Rb4Al3InGa2 (Imm2)

This crystal was built from Rb2In3 (I4/mmm) by replacing 83.3% of the In by Al in an ordered pattern, then replacing 40% of the Al by Ga in an ordered pattern.

HSE06: hybrid DFT (VASP), gave the structure
r2SCAN: meta-GGA DFT (VASP), relaxed for itself
PET-OMat-S: machine-learned potential, relaxed for itself
PBEsol: plane-wave DFT (GPAW), relaxed for itself

Computing times, on virtual CPUs of a shared Intel Xeon server
Method | k-points | One run
HSE06 (VASP) | 2×2×2 | not given
PBEsol (GPAW) | 5×5×5 | 4.3 min on 2 CPUs
r2SCAN (VASP) | 5×5×5 | not given
PET-OMat-S | n/a | under 1 s on 1 CPU
One run is the wall time to compute the 10-atom cell from scratch, at fixed geometry with those k-points, plus any analysis of its bands, orbitals and charges, which differs between methods. Semilocal runs correct the energies, forces and stresses of HSE06 (VASP) for a coarse k-mesh, and a single run's time leaves them out.

The HSE06 k-mesh is coarse, which can put its gap about 0.1 eV off.

The crystal is orthorhombic (Imm2). Its primitive cell in POSCAR format:
Rb4Al3InGa2
1.0
0 0 6.5252
6.3938 0 0
-3.1969 7.7736 3.2626
Rb Ga Al In
4 2 3 1
Direct
0.7482 0.7479 0.4959
0.2441 0.2521 0.5041
0.3915 0.6124 0.2247
0.6162 0.3876 0.7753
0.1234 0.8653 0.7305
0.8539 0.1347 0.2695
0.9986 0.7072 0
0.9986 0.2928 0
0.7215 0 0
0.3039 0 0

Property | Method and value
Band gap (eV) | HSE06 gives 0.49, r2SCAN gives 0.27, PBEsol gives 0.06
Formation energy (eV/atom) | HSE06 gives −0.068, r2SCAN gives −0.131, PET-OMat-S gives −0.040, PBEsol gives −0.044
Volume per atom (Å³) | HSE06 gives 32.43, r2SCAN gives 32.00, PET-OMat-S gives 33.06, PBEsol gives 31.35
Bulk modulus (GPa) | PET-OMat-S gives 18

In HSE06 the gap is indirect; the conduction edge is mainly Al p, In p and Rb d.

At 0 K, PET-OMat-S finds no imaginary vibration in a supercell of 40 atoms. Its HSE06 energy of mixing from Rb4Al5In and Rb4InGa5 in the Imm2 structure is −19 meV/atom.